Relaxed structures: MgScZr

The outermost plane of Mg on both faces of a (100) film of MgScZr was replaced by Li, Al or Cd. The film has 15 atoms in its cell. They relaxed, at the in-plane lattice that an earlier step gave it.

A (100) film of MgScZr, about 8 Å thick, relaxed in PBEsol (VASP):
15
Lattice="13.1946 0 0 0 3.205 0 0 0 19.4103" pbc="T T F"
Mg 2.401 1.603 6.458
Sc 6.349 1.603 6.511
Zr 11.161 1.603 6.715
Mg 8.823 0 7.918
Sc 0.082 0 8.128
Zr 4.52 0 8.196
Mg 2.306 1.603 9.705
Sc 6.644 1.603 9.705
Zr 11.139 1.603 9.705
Zr 4.52 0 11.214
Sc 0.082 0 11.282
Mg 8.823 0 11.492
Zr 11.161 1.603 12.695
Sc 6.349 1.603 12.899
Mg 2.401 1.603 12.952

A (100) film of MgScZr, about 8 Å thick, with Li for the outermost Mg, relaxed in PBEsol (VASP):
15
Lattice="13.1946 0 0 0 3.205 0 0 0 19.4946" pbc="T T F"
Li 2.508 1.603 6.311
Sc 6.378 1.603 6.588
Zr 11.091 1.603 6.792
Mg 8.807 0 8.012
Sc 0.065 0 8.169
Zr 4.511 0 8.257
Mg 2.281 1.603 9.747
Sc 6.619 1.603 9.747
Zr 11.142 1.603 9.747
Zr 4.511 0 11.237
Sc 0.065 0 11.326
Mg 8.807 0 11.483
Zr 11.091 1.603 12.703
Sc 6.378 1.603 12.907
Li 2.508 1.603 13.183

A (100) film of MgScZr, about 8 Å thick, with Al for the outermost Mg, relaxed in PBEsol (VASP):
15
Lattice="13.1946 0 0 0 3.205 0 0 0 19.4946" pbc="T T F"
Sc 6.396 1.603 6.553
Al 2.397 1.603 6.8
Zr 11.106 1.603 6.884
Sc 0.215 0 8.086
Zr 4.441 0 8.137
Mg 8.787 0 8.093
Mg 2.325 1.603 9.747
Sc 6.505 1.603 9.747
Zr 11.246 1.603 9.747
Sc 0.215 0 11.409
Zr 4.441 0 11.358
Mg 8.787 0 11.401
Zr 11.106 1.603 12.611
Al 2.397 1.603 12.694
Sc 6.396 1.603 12.941

A (100) film of MgScZr, about 8 Å thick, with Cd for the outermost Mg, relaxed in PBEsol (VASP):
15
Lattice="13.1946 0 0 0 3.205 0 0 0 19.4946" pbc="T T F"
Sc 6.405 1.603 6.563
Cd 2.344 1.603 6.666
Zr 11.139 1.603 6.776
Mg 8.828 0 8.01
Sc 0.102 0 8.139
Zr 4.517 0 8.205
Mg 2.312 1.603 9.747
Sc 6.608 1.603 9.747
Zr 11.172 1.603 9.747
Zr 4.517 0 11.289
Sc 0.102 0 11.355
Mg 8.828 0 11.485
Zr 11.139 1.603 12.719
Cd 2.344 1.603 12.828
Sc 6.405 1.603 12.931
